Computed properties of La2B4O8BrCl (P1)

This crystal was built from LaB2O4Cl (P-1) by replacing 50% of the Cl by Br in an ordered pattern.

How was it computed?
We optimised the atoms and lattice with plane-wave r2SCAN in VASP. We then ran the hybrid HSE06@PBE (GPAW) on the result. For comparison we relaxed it with PBEsol (Quantum ESPRESSO).

Computing times, on virtual CPUs of a shared server
Method | k-points | One run
r2SCAN (VASP) | 6×4×3 | not given
PBEsol (Quantum ESPRESSO) | 6×4×3 | 3.3 min on 8 CPUs
r2SCAN+rVV10 (VASP) | 6×4×3 | not given
HSE06@PBE (GPAW) | 4×2×2 | not given
One run is the wall time to compute the 16-atom cell from scratch, at fixed geometry with those k-points, plus any analysis of its bands, orbitals and charges, which differs between methods.

The formation energy's elemental references include the Br2 molecule.

Where are the atoms?
The crystal is triclinic (P1). Its primitive cell in fractional coordinates:
a, b, c = 4.242, 6.64, 8.334 Å; α, β, γ = 82.03°, 89.31°, 72.05°
B 0.1658 0.349 0.8584
B 0.4406 0.4342 0.1882
B 0.8364 0.6471 0.1437
B 0.5624 0.5618 0.8121
O 0.9 0.5349 0.8293
O 0.4774 0.3746 0.8279
O 0.6372 0.2339 0.2026
O 0.526 0.6215 0.178
O 0.3651 0.7628 0.7929
O 0.1026 0.4626 0.1712
O 0.8395 0.8432 0.0794
O 0.1615 0.1528 0.922
Br 0.136 0.2242 0.5398
Cl 0.8475 0.8039 0.4549
La 0.2154 0.0282 0.2177
La 0.7865 0.9654 0.7818

What is known of its stability?
At 0 K, the machine-learned potential MACE-MPA-0 finds no imaginary vibration in a supercell of 64 atoms.

What does the calculation predict?
Band gap (eV): r2SCAN gives 4.55, HSE06@PBE gives 6.63, PBEsol gives 4.17
Formation energy (eV/atom): r2SCAN gives −2.960, PBEsol gives −2.765
Volume per atom (Å³): r2SCAN gives 13.82, PBEsol gives 13.58

In r2SCAN the gap is nearly direct; the valence edge is mainly Br p and Cl p; the conduction edge is mainly La f.